Relaxed structures: HfVO4

Films of HfVO4 with (010) faces were cut to different thicknesses. Each has the bulk's composition, and bare surfaces. Indices refer to the conventional cell of the ordered crystal (P2/c). The in-plane lattice was held at the bulk's, and all atoms relaxed.

The (010) surface of HfVO4 (P2/c), 5.1 Å film, spin-polarized, relaxed in HSE06:
12
Lattice="4.9942 0.0337 0 -0.6127 4.7962 0 0 0 17.3055" pbc="T T F"
O 4.808 1.373 6.46
O 2.071 3.474 6.46
V 0.942 2.407 7.253
Hf 3.746 0.025 7.538
O 2.073 1.143 8.064
O -0.188 3.67 8.064
O 4.57 1.16 9.241
O 2.309 3.687 9.241
Hf 1.249 0.008 9.767
V 3.439 2.423 10.053
O 2.31 1.356 10.846
O -0.426 3.457 10.846

The (010) surface of HfVO4 (P2/c), 5.1 Å film, spin-polarized, relaxed in PBEsol:
12
Lattice="4.9799 0 0 -0.6433 4.7832 0 0 0 17.3055" pbc="T T F"
O -0.172 1.332 6.471
O 2.019 3.451 6.471
V 0.923 2.392 7.351
Hf 3.735 0 7.522
O 2.102 1.146 8.093
O -0.255 3.637 8.093
O 4.592 1.146 9.212
O 2.235 3.637 9.212
Hf 1.245 0 9.783
V 3.413 2.392 9.955
O 2.318 1.332 10.835
O 4.509 3.451 10.835

The (010) surface of HfVO4 (P2/c), 5.1 Å film, spin-polarized, relaxed in r2SCAN:
12
Lattice="5.0017 0.0355 0 -0.612 4.8085 0 0 0 17.3055" pbc="T T F"
O 4.808 1.374 6.462
O 2.082 3.488 6.462
V 0.944 2.413 7.265
Hf 3.751 0.027 7.534
O 2.081 1.147 8.062
O -0.192 3.679 8.062
O 4.582 1.165 9.243
O 2.308 3.697 9.243
Hf 1.25 0.009 9.771
V 3.445 2.431 10.04
O 2.308 1.356 10.843
O -0.419 3.47 10.843

The (010) surface of HfVO4 (P2/c), 10.2 Å film, spin-polarized, relaxed in HSE06:
24
Lattice="4.9942 0.0337 0 -0.6127 4.7962 0 0 0 22.4111" pbc="T T F"
O -0.113 1.354 6.454
O 1.998 3.459 6.454
V 0.942 2.407 7.396
Hf 3.746 0.025 7.458
O 2.234 1.236 8.185
O -0.349 3.577 8.185
O 4.739 1.221 9.036
O 2.139 3.626 9.036
V 3.439 2.423 9.645
Hf 1.249 0.008 9.975
O 2.793 1.168 10.76
O 4.086 3.679 10.76
O 0.295 1.151 11.651
O 1.589 3.662 11.651
Hf 3.746 0.025 12.436
V 0.942 2.407 12.766
O 2.242 1.204 13.375
O -0.358 3.609 13.375
O 4.731 1.253 14.226
O 2.148 3.594 14.226
Hf 1.249 0.008 14.954
V 3.439 2.423 15.015
O 2.384 1.371 15.957
O 4.495 3.476 15.957

The (010) surface of HfVO4 (P2/c), 10.2 Å film, spin-polarized, relaxed in PBEsol:
24
Lattice="4.9799 0 0 -0.6433 4.7832 0 0 0 22.4111" pbc="T T F"
O -0.087 1.345 6.472
O 1.934 3.438 6.472
Hf 3.735 0 7.457
V 0.923 2.392 7.487
O 2.238 1.204 8.187
O -0.391 3.58 8.187
O 4.775 1.226 9.019
O 2.051 3.558 9.019
V 3.413 2.392 9.622
Hf 1.245 0 9.992
O 2.804 1.13 10.768
O 4.022 3.654 10.768
O 0.314 1.13 11.643
O 1.532 3.654 11.643
Hf 3.735 0 12.419
V 0.923 2.392 12.789
O 2.285 1.226 13.392
O -0.439 3.558 13.392
O 4.728 1.204 14.224
O 2.099 3.58 14.224
V 3.413 2.392 14.925
Hf 1.245 0 14.954
O 2.403 1.345 15.939
O 4.424 3.438 15.939

The (010) surface of HfVO4 (P2/c), 10.2 Å film, spin-polarized, relaxed in r2SCAN:
24
Lattice="5.0017 0.0355 0 -0.612 4.8085 0 0 0 22.4111" pbc="T T F"
O -0.126 1.363 6.449
O 2.015 3.463 6.449
Hf 3.751 0.027 7.447
V 0.944 2.413 7.409
O 2.24 1.235 8.176
O -0.351 3.591 8.176
O 4.761 1.234 9.029
O 2.129 3.628 9.029
V 3.445 2.431 9.645
Hf 1.25 0.009 9.976
O 2.798 1.162 10.765
O 4.093 3.699 10.765
O 0.297 1.145 11.646
O 1.592 3.682 11.646
Hf 3.751 0.027 12.435
V 0.944 2.413 12.766
O 2.26 1.216 13.383
O -0.371 3.61 13.383
O 4.741 1.253 14.235
O 2.15 3.609 14.235
Hf 1.25 0.009 14.964
V 3.445 2.431 15.002
O 2.375 1.381 15.962
O 4.516 3.481 15.962

The (010) surface of HfVO4 (P2/c), 15.3 Å film, spin-polarized, relaxed in HSE06:
36
Lattice="4.9942 0.0337 0 -0.6127 4.7962 0 0 0 27.5168" pbc="T T F"
O -0.115 1.355 6.447
O 2 3.458 6.447
V 0.942 2.407 7.39
Hf 3.746 0.025 7.452
O 2.232 1.233 8.184
O -0.348 3.58 8.184
O 4.735 1.222 9.029
O 2.143 3.625 9.029
V 3.439 2.423 9.637
Hf 1.249 0.008 9.97
O 2.8 1.174 10.765
O 4.078 3.673 10.765
O 0.328 1.132 11.627
O 1.557 3.681 11.627
Hf 3.746 0.025 12.423
V 0.942 2.407 12.745
O 2.269 1.238 13.42
O -0.384 3.575 13.42
O 4.766 1.255 14.097
O 2.113 3.592 14.097
V 3.439 2.423 14.771
Hf 1.249 0.008 15.094
O 2.825 1.149 15.89
O 4.054 3.698 15.89
O 0.303 1.157 16.752
O 1.581 3.656 16.752
Hf 3.746 0.025 17.547
V 0.942 2.407 17.88
O 2.238 1.205 18.488
O -0.354 3.608 18.488
O 4.729 1.25 19.333
O 2.149 3.597 19.333
Hf 1.249 0.008 20.064
V 3.439 2.423 20.127
O 2.382 1.371 21.07
O 4.497 3.475 21.07

The (010) surface of HfVO4 (P2/c), 15.3 Å film, spin-polarized, relaxed in PBEsol:
36
Lattice="4.9799 0 0 -0.6433 4.7832 0 0 0 27.5168" pbc="T T F"
O -0.086 1.346 6.467
O 1.933 3.437 6.467
Hf 3.735 0 7.455
V 0.923 2.392 7.482
O 2.234 1.201 8.185
O -0.387 3.582 8.185
O 4.769 1.225 9.011
O 2.058 3.558 9.011
V 3.413 2.392 9.622
Hf 1.245 0 9.99
O 2.809 1.135 10.772
O 4.017 3.648 10.772
O 0.333 1.125 11.615
O 1.514 3.658 11.615
Hf 3.735 0 12.422
V 0.923 2.392 12.768
O 2.275 1.222 13.42
O -0.428 3.561 13.42
O 4.765 1.222 14.097
O 2.062 3.561 14.097
V 3.413 2.392 14.749
Hf 1.245 0 15.095
O 2.823 1.125 15.902
O 4.004 3.658 15.902
O 0.319 1.135 16.745
O 1.527 3.648 16.745
Hf 3.735 0 17.527
V 0.923 2.392 17.895
O 2.279 1.225 18.506
O -0.432 3.558 18.506
O 4.724 1.201 19.332
O 2.103 3.582 19.332
V 3.413 2.392 20.035
Hf 1.245 0 20.062
O 2.404 1.346 21.049
O 4.423 3.437 21.049

The (010) surface of HfVO4 (P2/c), 15.3 Å film, spin-polarized, relaxed in r2SCAN:
36
Lattice="5.0017 0.0355 0 -0.612 4.8085 0 0 0 27.5168" pbc="T T F"
O -0.126 1.364 6.44
O 2.015 3.462 6.44
Hf 3.751 0.027 7.439
V 0.944 2.413 7.401
O 2.238 1.233 8.171
O -0.349 3.594 8.171
O 4.756 1.234 9.018
O 2.134 3.628 9.018
V 3.445 2.431 9.636
Hf 1.25 0.009 9.968
O 2.805 1.168 10.766
O 4.086 3.694 10.766
O 0.325 1.133 11.616
O 1.564 3.693 11.616
Hf 3.751 0.027 12.423
V 0.944 2.413 12.74
O 2.268 1.235 13.419
O -0.379 3.591 13.419
O 4.769 1.253 14.098
O 2.122 3.609 14.098
V 3.445 2.431 14.776
Hf 1.25 0.009 15.094
O 2.826 1.151 15.901
O 4.064 3.711 15.901
O 0.304 1.15 16.75
O 1.585 3.676 16.75
Hf 3.751 0.027 17.548
V 0.944 2.413 17.881
O 2.255 1.216 18.499
O -0.366 3.61 18.499
O 4.738 1.25 19.346
O 2.152 3.611 19.346
Hf 1.25 0.009 20.078
V 3.445 2.431 20.116
O 2.375 1.382 21.077
O 4.516 3.48 21.077
